Crystal record: Zr2MnFeIr2Al2 (P-4m2)

Zr2MnFeIr2Al2 was built from Hf2MnFeIr2Al2 (P-4m2) by replacing Hf by Zr.

Method
VASP relaxed the cell in PBEsol, with PBE PAW potentials (Al, Mn_pv, Fe, Zr_sv, Ir), a 500 eV cutoff, Gaussian smearing of 0.1 eV. A copy was also relaxed with the machine-learned potential PET-OMat-S.

Computing times, on virtual CPUs of a shared AMD EPYC server
Method | k-points | One run
PBEsol (VASP) | 9×9×6 | not given
SCAN+rVV10 (VASP) | 9×9×6 | not given
r2SCAN+rVV10 (our DFT code) | 9×9×6 | 2.2 min on 1 CPU
PET-OMat-S | n/a | under 1 s on 1 CPU
PBEsol+DMFT (w2dynamics) | 10×10×6 | not given
One run is the wall time to compute the 8-atom cell from scratch, at fixed geometry with those k-points, plus any analysis of its bands, orbitals and charges, which differs between methods. DMFT's k-points and times are for primitive cells, which can have fewer atoms, and one run covers its bands and all the iterations of its loop.

The formation energy's elemental references include antiferromagnetic fcc Mn. The anisotropy is the energy with the spins across an axis, as a mean over such directions, less that with them along it. Here that axis is the crystal's main axis of symmetry. It is the spin-orbit part alone, with no dipolar or shape energy, for a perfectly ordered crystal at 0 K, from the magnetic force theorem on a finer k-mesh than the one listed (in the first method, 15×15×11). In tests on 17 metals, PBEsol gave the measured sign for 16, but came within a factor of two for only 10. Bulk Zr2MnFeIr2Al2 was computed with parallel spins. At its relaxed geometry under PBEsol, the lower of two antiparallel starts ends within 15 meV per magnetic atom, so the true order is left open.

Structure
The crystal is tetragonal (P-4m2). Its primitive cell in fractional coordinates:
a, b, c = 4.363, 4.363, 6.156 Å; α, β, γ = 90°, 90°, 90°
Al 0 0.5 0.7501
Al 0.5 0 0.2499
Mn 0 0 0
Fe 0.5 0.5 0.5
Zr 0 0.5 0.2514
Zr 0.5 0 0.7486
Ir 0.5 0.5 0
Ir 0 0 0.5

Properties
Property | PBEsol | PET-OMat-S
Formation energy (eV/atom) | −0.635 | −0.623
Spin moment per atom (μB) | 0.11 | n/a
Volume per atom (Å³) | 14.65 | 15.09
Magnetocrystalline anisotropy (positive for an easy axis), in meV/atom | −0.049 | n/a

It has no band gap in PBEsol. r2SCAN+rVV10 in our DFT code disagrees on the spin moment per atom, giving 0.61 μB. SCAN+rVV10 in the program VASP disagrees on the spin moment per atom, giving 0.54 μB. The hybrid HSE06 in our DFT code has no result, as its electronic state failed the program's own checks. Dynamical mean-field theory (PBEsol+DMFT in w2dynamics; U = 6.6 eV and J = 0.82 eV on Fe d; U = 6 eV and J = 0.76 eV on Mn d) describes the paramagnet at 600 K. Such results depend on U and J. The paramagnet is a metal whose quasiparticles are damped, so its mass enhancement is rough. It has a mass enhancement of 2.0 and unscreened d moments of up to 1.4 μB.

Stability
At 0 K, PBEsol in our DFT code finds no imaginary vibration at the zone centre.